Relaxed structures: LaHCl2

Sheets with different numbers of (0001) layers were taken from layered LaHCl2, stacked as in the bulk. Indices refer to the conventional cell of the ordered crystal (R3m). Each sheet stands free in vacuum, and its atoms and in-plane lattice relaxed.

LaHCl2 (R3m), relaxed in r2SCAN+D3(BJ)-ATM+SOC (our DFT code):
{"group": "R3m", "cell": {"a": 4.04, "c": 19.434}, "sites": [["Cl", "3a", 0, 0, 0.242], ["Cl", "3a", 0, 0, 0.4246], ["H", "3a", 0, 0, 0.6666], ["La", "3a", 0, 0, 0.0001]]}

A sheet of LaHCl2 (R3m), 1 layer, relaxed in HSE06+D3 (VASP):
4
Lattice="4.0287 0 0 -2.0143 3.4889 0 0 0 16.5828" pbc="T T F"
Cl 2.014 1.163 6.518
La 0 0 8.291
H 0 2.326 8.291
Cl 2.014 1.163 10.063

A sheet of LaHCl2 (R3m), 1 layer, relaxed in rVV10 (our DFT code):
4
Lattice="4.0633 0 0 -2.0316 3.5189 0 0 0 16.5828" pbc="T T F"
Cl 2.032 1.173 6.489
La 0 0 8.291
H 0 2.346 8.291
Cl 2.032 1.173 10.092

A sheet of LaHCl2 (R3m), 1 layer, relaxed in r2SCAN+D3(BJ) (our DFT code):
4
Lattice="4.0361 0 0 -2.0181 3.4954 0 0 0 16.5828" pbc="T T F"
Cl 2.018 1.165 6.508
La 0 0 8.291
H 0 2.33 8.291
Cl 2.018 1.165 10.073

A sheet of LaHCl2 (R3m), 1 layer, relaxed in r2SCAN+D3(BJ)-ATM+SOC (our DFT code):
4
Lattice="4.0365 0 0 -2.0182 3.4957 0 0 0 16.5828" pbc="T T F"
Cl 2.018 1.165 6.509
La 0 0 8.291
H 0 2.33 8.291
Cl 2.018 1.165 10.073

A sheet of LaHCl2 (R3m), 2 layers, relaxed in HSE06+D3 (VASP):
8
Lattice="4.0284 0 0 -2.0142 3.4887 0 0 0 22.922" pbc="T T F"
Cl 2.014 1.163 6.378
La 0 0 8.15
H 0 2.326 8.151
Cl 2.014 1.163 9.915
Cl 0 2.326 13.005
H 0 0 14.769
La 2.014 1.163 14.771
Cl 0 2.326 16.543

A sheet of LaHCl2 (R3m), 2 layers, relaxed in rVV10 (our DFT code):
8
Lattice="4.0665 0 0 -2.0333 3.5217 0 0 0 22.922" pbc="T T F"
Cl 2.033 1.174 6.47
La 0 0 8.271
H 0 2.348 8.273
Cl 2.033 1.174 10.066
Cl 0 2.348 12.855
H 0 0 14.648
La 2.033 1.174 14.65
Cl 0 2.348 16.45

A sheet of LaHCl2 (R3m), 2 layers, relaxed in r2SCAN+D3(BJ) (our DFT code):
8
Lattice="4.0362 0 0 -2.0181 3.4955 0 0 0 22.922" pbc="T T F"
Cl 2.018 1.165 6.449
La 0 0 8.231
H 0 2.33 8.233
Cl 2.018 1.165 10.007
Cl 0 2.33 12.914
H 0 0 14.688
La 2.018 1.165 14.689
Cl 0 2.33 16.471

A sheet of LaHCl2 (R3m), 2 layers, relaxed in r2SCAN+D3(BJ)-ATM+SOC (our DFT code):
8
Lattice="4.0382 0 0 -2.0191 3.4972 0 0 0 22.922" pbc="T T F"
Cl 2.019 1.166 6.429
La 0 0 8.21
H 0 2.331 8.212
Cl 2.019 1.166 9.988
Cl 0 2.331 12.933
H 0 0 14.709
La 2.019 1.166 14.71
Cl 0 2.331 16.492

A sheet of LaHCl2 (R3m), 3 layers, relaxed in HSE06+D3 (VASP):
12
Lattice="4.028 0 0 -2.014 3.4883 0 0 0 29.2612" pbc="T T F"
Cl 2.014 1.163 6.236
La 0 0 8.007
H 0 2.326 8.008
Cl 2.014 1.163 9.771
Cl 0 2.326 12.866
H 0 0 14.63
La 2.014 1.163 14.63
Cl 0 2.326 16.394
Cl 0 0 19.488
H 2.014 1.163 21.251
La 0 2.326 21.253
Cl 0 0 23.024

A sheet of LaHCl2 (R3m), 3 layers, relaxed in rVV10 (our DFT code):
12
Lattice="4.068 0 0 -2.034 3.5229 0 0 0 29.2612" pbc="T T F"
Cl 2.034 1.174 6.464
La 0 0 8.264
H 0 2.349 8.266
Cl 2.034 1.174 10.058
Cl 0 2.349 12.836
H 0 0 14.63
La 2.034 1.174 14.63
Cl 0 2.349 16.424
Cl 0 0 19.202
H 2.034 1.174 20.994
La 0 2.349 20.996
Cl 0 0 22.796

A sheet of LaHCl2 (R3m), 3 layers, relaxed in r2SCAN+D3(BJ) (our DFT code):
12
Lattice="4.0369 0 0 -2.0185 3.4961 0 0 0 29.2612" pbc="T T F"
Cl 2.018 1.165 6.43
La 0 0 8.21
H 0 2.331 8.213
Cl 2.018 1.165 9.984
Cl 0 2.331 12.857
H 0 0 14.63
La 2.018 1.165 14.63
Cl 0 2.331 16.403
Cl 0 0 19.276
H 2.018 1.165 21.047
La 0 2.331 21.049
Cl 0 0 22.83

A sheet of LaHCl2 (R3m), 3 layers, relaxed in r2SCAN+D3(BJ)-ATM+SOC (our DFT code):
12
Lattice="4.0388 0 0 -2.0194 3.4977 0 0 0 29.2612" pbc="T T F"
Cl 2.019 1.166 6.36
La 0 0 8.142
H 0 2.332 8.143
Cl 2.019 1.166 9.918
Cl 0 2.332 12.854
H 0 0 14.63
La 2.019 1.166 14.63
Cl 0 2.332 16.406
Cl 0 0 19.342
H 2.019 1.166 21.117
La 0 2.332 21.118
Cl 0 0 22.899
